Cubic Mg2Mn6Pt4Si from first principles

The starting structure is that of Mg8Pt4B (Fd-3m), with the Mg on one of its sites replaced by Mn, and B replaced by Si.

VASP relaxed the atoms and the lattice in PBE, with PBE PAW potentials (Mg, Si, Mn_pv, Pt), a 520 eV cutoff, Gaussian smearing of 0.1 eV and 4×4×4 k-points along the computed cell's own vectors. The spins are collinear and spin–orbit coupling is left out, so no moment has an orbital part. An atom's moment is the part within a sphere round it, so the atoms' moments needn't add up to the cell's. In a test, such moments on V to Ni lay typically 0.2 to 0.4 μB from measured ordered moments. In a test, a search of spin orders like the one below ended with antiparallel spins for three in four known antiferromagnets, and with parallel ones for seven in eight ferromagnets.

Computing times, on virtual CPUs of a shared Intel Xeon server
Method | k-points | Work | Runs | Total CPU time
PBE (VASP) | 4×4×4 | 1 cell of 26 atoms, relaxed | 6 | 4.4 h
A total includes any relaxation, mostly from another method's geometry, and further runs for band edges, spin states, other properties or references, whose cells and meshes can differ.

The PBE formation energy is against the pure elements, each relaxed by the same method, and has no fitted corrections. In a test on known compounds, such values lay typically 0.05 eV per atom from measured enthalpies, and over 0.18 in one case of ten. It doesn't show whether the crystal is stable against other compounds.

Net spin moment of the 26-atom cell: PBE gives 0.00 μB
Formation energy: PBE gives −0.136 eV/atom
Volume: PBE gives 17.66 Å³ per atom

In PBE the state given has antiparallel spins that cancel, and no gap or one of under 0.1 eV. Its spins started with sizes of 4 μB on Mn. The crystal was first relaxed from a start with parallel spins, and two other patterns of signs were then tried at that geometry. The lower lay 84 meV per atom of Mn below the first state, so it was relaxed in its turn and is the one given. The first had parallel spins, with a net moment of 49.45 μB for this cell. An order that wasn't tried may lie lower. The relaxation kept the symmetry of the atoms and their starting spins. Any distortions of under 0.02 Å were then averaged out.

The crystal is cubic (Fd-3m). Its 26-atom cell in JSON:
{"lattice_angstrom": [[0.0, 6.1235, 6.1235], [6.1235, 0.0, 6.1235], [6.1235, 6.1235, 0.0]], "species": ["Mg", "Mg", "Mg", "Mg", "Si", "Si", "Mn", "Mn", "Mn", "Mn", "Mn", "Mn", "Mn", "Mn", "Mn", "Mn", "Mn", "Mn", "Pt", "Pt", "Pt", "Pt", "Pt", "Pt", "Pt", "Pt"], "fractional": [[0.125, 0.625, 0.125], [0.125, 0.125, 0.625], [0.125, 0.125, 0.125], [0.625, 0.125, 0.125], [0.25, 0.25, 0.25], [0.0, 0.0, 0.0], [0.9637, 0.5363, 0.5363], [0.9637, 0.9637, 0.5363], [0.7137, 0.2863, 0.2863], [0.7137, 0.2863, 0.7137], [0.2863, 0.2863, 0.7137], [0.2863, 0.7137, 0.7137], [0.5363, 0.9637, 0.5363], [0.9637, 0.5363, 0.9637], [0.5363, 0.5363, 0.9637], [0.2863, 0.7137, 0.2863], [0.7137, 0.7137, 0.2863], [0.5363, 0.9637, 0.9637], [0.8899, 0.3303, 0.8899], [0.8899, 0.8899, 0.8899], [0.3303, 0.8899, 0.8899], [0.9197, 0.3601, 0.3601], [0.3601, 0.9197, 0.3601], [0.3601, 0.3601, 0.9197], [0.3601, 0.3601, 0.3601], [0.8899, 0.8899, 0.3303]]}

Spin moments in μB, in the same order of atoms:
PBE: 0.00 0.00 0.00 0.00 0.06 −0.06 3.93 3.93 −3.93 −3.93 −3.93 −3.93 3.93 3.93 3.93 −3.93 −3.93 3.93 0.06 0.06 0.06 −0.06 −0.06 −0.06 −0.06 0.06